Relaxed structures: CaMgZn2Al

In CaMgZn2Al, every Al atom was replaced by Ga, Cd or In. Each began in the structure of CaMgZn2Al, and the atoms and the lattice relaxed within its symmetry.

CaMgZn2Al (I-4m2), relaxed in SG4 (VASP):
{"group": "I-4m2", "cell": {"a": 4.249, "c": 11.263}, "sites": [["Al", "2d", 0, 0.5, 0.75], ["Ca", "2a", 0, 0, 0], ["Mg", "2c", 0, 0.5, 0.25], ["Zn", "4e", 0, 0, 0.3918]]}

CaMgZn2Al (I-4m2), relaxed in rVV10 (VASP):
{"group": "I-4m2", "cell": {"a": 4.291, "c": 11.444}, "sites": [["Al", "2d", 0, 0.5, 0.75], ["Ca", "2a", 0, 0, 0], ["Mg", "2c", 0, 0.5, 0.25], ["Zn", "4e", 0, 0, 0.3916]]}

CaMgZn2Al (I-4m2), relaxed in r2SCAN+D4 (VASP):
{"group": "I-4m2", "cell": {"a": 4.266, "c": 11.21}, "sites": [["Al", "2d", 0, 0.5, 0.75], ["Ca", "2a", 0, 0, 0], ["Mg", "2c", 0, 0.5, 0.25], ["Zn", "4e", 0, 0, 0.3909]]}

CaMgZn2Al (I-4m2), relaxed in HSE03 (our DFT code):
{"group": "I-4m2", "cell": {"a": 4.269, "c": 11.663}, "sites": [["Al", "2d", 0, 0.5, 0.75], ["Ca", "2a", 0, 0, 0], ["Mg", "2c", 0, 0.5, 0.25], ["Zn", "4e", 0, 0, 0.3928]]}

CaMgZn2Al (I-4m2), relaxed in LDA (SIESTA):
{"group": "I-4m2", "cell": {"a": 4.133, "c": 11.413}, "sites": [["Al", "2d", 0, 0.5, 0.75], ["Ca", "2a", 0, 0, 0], ["Mg", "2c", 0, 0.5, 0.25], ["Zn", "4e", 0, 0, 0.3946]]}

CaMgZn2Ga (I-4m2), relaxed in PBEsol (our DFT code):
{"group": "I-4m2", "cell": {"a": 4.204, "c": 11.25}, "sites": [["Ca", "2a", 0, 0, 0], ["Ga", "2d", 0, 0.5, 0.75], ["Mg", "2c", 0, 0.5, 0.25], ["Zn", "4e", 0, 0, 0.3923]]}

CaMgZn2Ga (I-4m2), relaxed in SG4 (VASP):
{"group": "I-4m2", "cell": {"a": 4.208, "c": 11.277}, "sites": [["Ca", "2a", 0, 0, 0], ["Ga", "2d", 0, 0.5, 0.75], ["Mg", "2c", 0, 0.5, 0.25], ["Zn", "4e", 0, 0, 0.3921]]}

CaMgZn2Ga (I-4m2), relaxed in rVV10 (VASP):
{"group": "I-4m2", "cell": {"a": 4.239, "c": 11.69}, "sites": [["Ca", "2a", 0, 0, 0], ["Ga", "2d", 0, 0.5, 0.75], ["Mg", "2c", 0, 0.5, 0.25], ["Zn", "4e", 0, 0, 0.3938]]}

CaMgZn2Ga (I-4m2), relaxed in r2SCAN+D4 (VASP):
{"group": "I-4m2", "cell": {"a": 4.222, "c": 11.237}, "sites": [["Ca", "2a", 0, 0, 0], ["Ga", "2d", 0, 0.5, 0.75], ["Mg", "2c", 0, 0.5, 0.25], ["Zn", "4e", 0, 0, 0.3914]]}

CaMgZn2Ga (I-4m2), relaxed in HSE06 (our DFT code):
{"group": "I-4m2", "cell": {"a": 4.237, "c": 11.667}, "sites": [["Ca", "2a", 0, 0, 0], ["Ga", "2d", 0, 0.5, 0.75], ["Mg", "2c", 0, 0.5, 0.25], ["Zn", "4e", 0, 0, 0.3932]]}

CaMgZn2Ga (I-4m2), relaxed in HSE03 (our DFT code):
{"group": "I-4m2", "cell": {"a": 4.239, "c": 11.686}, "sites": [["Ca", "2a", 0, 0, 0], ["Ga", "2d", 0, 0.5, 0.75], ["Mg", "2c", 0, 0.5, 0.25], ["Zn", "4e", 0, 0, 0.3933]]}

CaMgZn2Cd (I-4m2), relaxed in PBEsol (our DFT code):
{"group": "I-4m2", "cell": {"a": 4.226, "c": 11.887}, "sites": [["Ca", "2a", 0, 0, 0], ["Cd", "2d", 0, 0.5, 0.75], ["Mg", "2c", 0, 0.5, 0.25], ["Zn", "4e", 0, 0, 0.3981]]}

CaMgZn2Cd (I-4m2), relaxed in SG4 (VASP):
{"group": "I-4m2", "cell": {"a": 4.232, "c": 11.926}, "sites": [["Ca", "2a", 0, 0, 0], ["Cd", "2d", 0, 0.5, 0.75], ["Mg", "2c", 0, 0.5, 0.25], ["Zn", "4e", 0, 0, 0.3981]]}

CaMgZn2Cd (I-4m2), relaxed in rVV10 (VASP):
{"group": "I-4m2", "cell": {"a": 4.294, "c": 12.194}, "sites": [["Ca", "2a", 0, 0, 0], ["Cd", "2d", 0, 0.5, 0.75], ["Mg", "2c", 0, 0.5, 0.25], ["Zn", "4e", 0, 0, 0.3987]]}

CaMgZn2Cd (I-4m2), relaxed in r2SCAN+D4 (VASP):
{"group": "I-4m2", "cell": {"a": 4.252, "c": 11.92}, "sites": [["Ca", "2a", 0, 0, 0], ["Cd", "2d", 0, 0.5, 0.75], ["Mg", "2c", 0, 0.5, 0.25], ["Zn", "4e", 0, 0, 0.3979]]}

CaMgZn2Cd (I-4m2), relaxed in HSE06 (our DFT code):
{"group": "I-4m2", "cell": {"a": 4.298, "c": 12.237}, "sites": [["Ca", "2a", 0, 0, 0], ["Cd", "2d", 0, 0.5, 0.75], ["Mg", "2c", 0, 0.5, 0.25], ["Zn", "4e", 0, 0, 0.3986]]}

CaMgZn2Cd (I-4m2), relaxed in HSE03 (our DFT code):
{"group": "I-4m2", "cell": {"a": 4.303, "c": 12.234}, "sites": [["Ca", "2a", 0, 0, 0], ["Cd", "2d", 0, 0.5, 0.75], ["Mg", "2c", 0, 0.5, 0.25], ["Zn", "4e", 0, 0, 0.3985]]}

CaMgZn2In (I-4m2), relaxed in PBEsol (our DFT code):
{"group": "I-4m2", "cell": {"a": 4.331, "c": 11.533}, "sites": [["Ca", "2a", 0, 0, 0], ["In", "2d", 0, 0.5, 0.75], ["Mg", "2c", 0, 0.5, 0.25], ["Zn", "4e", 0, 0, 0.3959]]}

CaMgZn2In (I-4m2), relaxed in SG4 (VASP):
{"group": "I-4m2", "cell": {"a": 4.336, "c": 11.564}, "sites": [["Ca", "2a", 0, 0, 0], ["In", "2d", 0, 0.5, 0.75], ["Mg", "2c", 0, 0.5, 0.25], ["Zn", "4e", 0, 0, 0.3958]]}

CaMgZn2In (I-4m2), relaxed in rVV10 (VASP):
{"group": "I-4m2", "cell": {"a": 4.369, "c": 11.973}, "sites": [["Ca", "2a", 0, 0, 0], ["In", "2d", 0, 0.5, 0.75], ["Mg", "2c", 0, 0.5, 0.25], ["Zn", "4e", 0, 0, 0.3977]]}

CaMgZn2In (I-4m2), relaxed in r2SCAN+D4 (VASP):
{"group": "I-4m2", "cell": {"a": 4.36, "c": 11.521}, "sites": [["Ca", "2a", 0, 0, 0], ["In", "2d", 0, 0.5, 0.75], ["Mg", "2c", 0, 0.5, 0.25], ["Zn", "4e", 0, 0, 0.3952]]}

CaMgZn2In (I-4m2), relaxed in HSE06 (our DFT code):
{"group": "I-4m2", "cell": {"a": 4.369, "c": 11.928}, "sites": [["Ca", "2a", 0, 0, 0], ["In", "2d", 0, 0.5, 0.75], ["Mg", "2c", 0, 0.5, 0.25], ["Zn", "4e", 0, 0, 0.3966]]}

CaMgZn2In (I-4m2), relaxed in HSE03 (our DFT code):
{"group": "I-4m2", "cell": {"a": 4.371, "c": 11.945}, "sites": [["Ca", "2a", 0, 0, 0], ["In", "2d", 0, 0.5, 0.75], ["Mg", "2c", 0, 0.5, 0.25], ["Zn", "4e", 0, 0, 0.3967]]}

CaMgZn2In (I-4m2), relaxed in LDA (SIESTA) (doubtful: it relaxed to a cell whose proportions differ from the given one's by over 8%):
{"group": "I-4m2", "cell": {"a": 4.172, "c": 11.94}, "sites": [["Ca", "2a", 0, 0, 0], ["In", "2d", 0, 0.5, 0.75], ["Mg", "2c", 0, 0.5, 0.25], ["Zn", "4e", 0, 0, 0.4003]]}

CaMgZn2In (I-4m2), held on the lattice of CaMgZn2Al, relaxed in r2SCAN (our DFT code):
{"group": "I-4m2", "cell": {"a": 4.283, "c": 11.228}, "sites": [["Ca", "2a", 0, 0, 0], ["In", "2d", 0, 0.5, 0.75], ["Mg", "2c", 0, 0.5, 0.25], ["Zn", "4e", 0, 0, 0.3951]]}

CaMgZn2In (I-4m2), held on the lattice of CaMgZn2Al, relaxed in PBEsol (our DFT code):
{"group": "I-4m2", "cell": {"a": 4.246, "c": 11.226}, "sites": [["Ca", "2a", 0, 0, 0], ["In", "2d", 0, 0.5, 0.75], ["Mg", "2c", 0, 0.5, 0.25], ["Zn", "4e", 0, 0, 0.3956]]}

CaMgZn2In (I-4m2), held on the lattice of CaMgZn2Al, relaxed in SG4 (VASP):
{"group": "I-4m2", "cell": {"a": 4.249, "c": 11.263}, "sites": [["Ca", "2a", 0, 0, 0], ["In", "2d", 0, 0.5, 0.75], ["Mg", "2c", 0, 0.5, 0.25], ["Zn", "4e", 0, 0, 0.3955]]}

CaMgZn2In (I-4m2), held on the lattice of CaMgZn2Al, relaxed in rVV10 (VASP):
{"group": "I-4m2", "cell": {"a": 4.291, "c": 11.444}, "sites": [["Ca", "2a", 0, 0, 0], ["In", "2d", 0, 0.5, 0.75], ["Mg", "2c", 0, 0.5, 0.25], ["Zn", "4e", 0, 0, 0.3962]]}

CaMgZn2In (I-4m2), held on the lattice of CaMgZn2Al, relaxed in r2SCAN+D4 (VASP):
{"group": "I-4m2", "cell": {"a": 4.266, "c": 11.207}, "sites": [["Ca", "2a", 0, 0, 0], ["In", "2d", 0, 0.5, 0.75], ["Mg", "2c", 0, 0.5, 0.25], ["Zn", "4e", 0, 0, 0.3951]]}

CaMgZn2In (I-4m2), held on the lattice of CaMgZn2Al, relaxed in HSE06 (our DFT code):
{"group": "I-4m2", "cell": {"a": 4.269, "c": 11.645}, "sites": [["Ca", "2a", 0, 0, 0], ["In", "2d", 0, 0.5, 0.75], ["Mg", "2c", 0, 0.5, 0.25], ["Zn", "4e", 0, 0, 0.3967]]}

CaMgZn2In (I-4m2), held on the lattice of CaMgZn2Al, relaxed in HSE03 (our DFT code):
{"group": "I-4m2", "cell": {"a": 4.269, "c": 11.663}, "sites": [["Ca", "2a", 0, 0, 0], ["In", "2d", 0, 0.5, 0.75], ["Mg", "2c", 0, 0.5, 0.25], ["Zn", "4e", 0, 0, 0.3968]]}
